Computed properties of ScIn2AlN4 (P-42m)

ScIn2AlN4 was derived from ScGa2AlN4 (P-42m; itself made from Ga3AlN4 by substitution) by replacing Ga by In.

PBE: plane-wave DFT, gave the structure
HSE03: hybrid DFT, at the PBE geometry
MACE-MPA-0+D3(BJ): machine-learned potential, relaxed for itself
r2SCAN: meta-GGA DFT, relaxed for itself

Computing times, on virtual CPUs of a shared Intel Xeon (Granite Rapids) server
Method | k-points | Work | Runs | Total CPU time
PBE | 6×6×6 | 5 cells of 8 atoms, relaxed, some with phonons, elastic constants and permittivity | 102 | 56 min
r2SCAN | 6×6×6 | 2 cells of 8 atoms, relaxed, with phonons, elastic constants and permittivity | 49 | 73 min
HSE03 | 3×3×3 | 5 cells of 8 atoms, fixed geometry | 5 | 3.3 min
This crystal was computed as one of a series. A total includes any relaxation, mostly from another method's geometry, and further runs for band edges, spin states, other properties or references, whose cells and meshes can differ.

The HSE03 k-mesh misses a band edge, which was reached by a step of 0.09 eV along the PBE bands.

The crystal is tetragonal, P-42m (No. 111), with a = 4.872 Å, c = 4.774 Å. Its sites are N 4n (0.236, 0.764, 0.221); Al 1a (0, 0, 0); Sc 1d (1/2, 1/2, 0); In 2f (0, 1/2, 1/2). Sc has 4 N at 2.10 Å; Al has 4 N at 1.94 Å; In has 4 N at 2.18 Å.

At 0 K, PBE finds no imaginary vibration at the zone centre.

Property | PBE | HSE03 | MACE-MPA-0+D3(BJ) | r2SCAN
Band gap (eV) | 1.38 | 2.22 | n/a | 1.81
Formation energy (eV/atom) | −0.627 | n/a | −0.791 | −0.864
Volume per atom (Å³) | 14.16 | n/a | 13.83 | 13.84
Mean static permittivity | 12.0 | n/a | n/a | 11.0
Bulk modulus (GPa) | 142 | n/a | 134 | 157
Harmonic-mean electron mass (m_e) | 0.219 | n/a | n/a | 0.237
Mean electronic permittivity | 6.71 | n/a | n/a | 6.05
Shear modulus (GPa) | 58 | n/a | 49 | 62
Debye temperature from elasticity (K) | 459 | n/a | 423 | 474
Highest TO phonon at Γ (cm⁻¹) | 630 | n/a | 643 | 657

In PBE the gap is indirect; the valence edge is mainly N p; the conduction edge is mainly N s and In s.